Relaxed structures: CrGa2S4

In CrGa2S4, every S atom was replaced by O, Se or Te. Each began in the structure of CrGa2S4, and the atoms and the lattice relaxed within its symmetry.

CrGa2Se4 (P-3m1), spin-polarized, relaxed in rVV10:
{"group": "P-3m1", "cell": {"a": 3.925, "c": 12.846}, "sites": [["Cr", "1a", 0, 0, 0], ["Ga", "2d", "1/3", "2/3", 0.294], ["Se", "2d", "1/3", "2/3", 0.1021], ["Se", "2d", "1/3", "2/3", 0.6194]]}

CrGa2Te4 (P-3m1), spin-polarized, relaxed in rVV10:
{"group": "P-3m1", "cell": {"a": 4.207, "c": 13.953}, "sites": [["Cr", "1a", 0, 0, 0], ["Ga", "2d", "1/3", "2/3", 0.2952], ["Te", "2d", "1/3", "2/3", 0.101], ["Te", "2d", "1/3", "2/3", 0.6148]]}

CrGa2Se4 (P-3m1), held on the lattice of CrGa2S4, spin-polarized, relaxed in r2SCAN+rVV10:
{"group": "P-3m1", "cell": {"a": 3.666, "c": 12.149}, "sites": [["Cr", "1a", 0, 0, 0], ["Ga", "2d", "1/3", "2/3", 0.3002], ["Se", "2d", "1/3", "2/3", 0.1097], ["Se", "2d", "1/3", "2/3", 0.6077]]}

CrGa2Se4 (P-3m1), held on the lattice of CrGa2S4, spin-polarized, relaxed in rVV10:
{"group": "P-3m1", "cell": {"a": 3.721, "c": 12.149}, "sites": [["Cr", "1a", 0, 0, 0], ["Ga", "2d", "1/3", "2/3", 0.3013], ["Se", "2d", "1/3", "2/3", 0.1055], ["Se", "2d", "1/3", "2/3", 0.6046]]}
